Crystal record: WPt4SSe9 (P3m1)

This crystal was derived from VPt4SSe9 (P3m1; itself made from PtSe2 by substitution) by replacing V by W.

The geometry is from r2SCAN+rVV10 (VASP, 500 eV cutoff) under symmetry constraints. Values from rev-vdW-DF2 (VASP) follow a separate relaxation.

Computing times, on virtual CPUs of a shared Intel Xeon server
Method | k-points | One run
r2SCAN+rVV10 (VASP) | 9×9×1 | 4.6 min on 12 CPUs
rev-vdW-DF2 (VASP) | 9×9×1 | 2.8 min on 8 CPUs
MS1 (VASP) | 9×9×1 | 3.5 min on 6 CPUs
HSE12s (VASP) | 5×5×1 | 15 min on 16 CPUs
HSE06 (VASP) | 8×8×1 | 24 min on 16 CPUs
One run is the wall time to compute the 15-atom cell from scratch, at fixed geometry with those k-points, plus any analysis of its bands, orbitals and charges, which differs between methods. HSE06 (VASP) takes its exact exchange from every second k-point along each axis.

A machine-learned potential finds that this structure, once disturbed, distorts and gains at least 28 meV per atom. The formation energy's elemental references include the S8 molecule. The density of states is a broadened average over interpolated bands, and can be 20% or more from the value at the Fermi level itself.

Property | Method and value
Formation energy (eV/atom) | r2SCAN+rVV10 gives −0.407, rev-vdW-DF2 gives −0.338
Volume per atom (Å³) | r2SCAN+rVV10 gives 21.52, rev-vdW-DF2 gives 20.86
Density of states within 0.4 eV of E_F (states/eV per atom) | r2SCAN+rVV10 gives 0.21, rev-vdW-DF2 gives 0.34

It has no band gap in r2SCAN+rVV10, and the states at the Fermi level are mainly W d and Se p.

The crystal is trigonal (P3m1). Its primitive cell in POSCAR format:
WPt4SSe9
1.0
3.6504 0 0
-1.8252 3.1613 0
0 0 27.9768
S W Se Pt
1 1 9 4
Direct
0 0 0.148
0.3333 0.6667 0.1944
0.6667 0.3333 0.0477
0 0 0.3534
0.6667 0.3333 0.2493
0 0 0.553
0.6667 0.3333 0.4496
0 0 0.7524
0.6667 0.3333 0.6493
0 0 0.9516
0.6667 0.3333 0.8486
0.3333 0.6667 0.9996
0.3333 0.6667 0.4015
0.3333 0.6667 0.6012
0.3333 0.6667 0.8005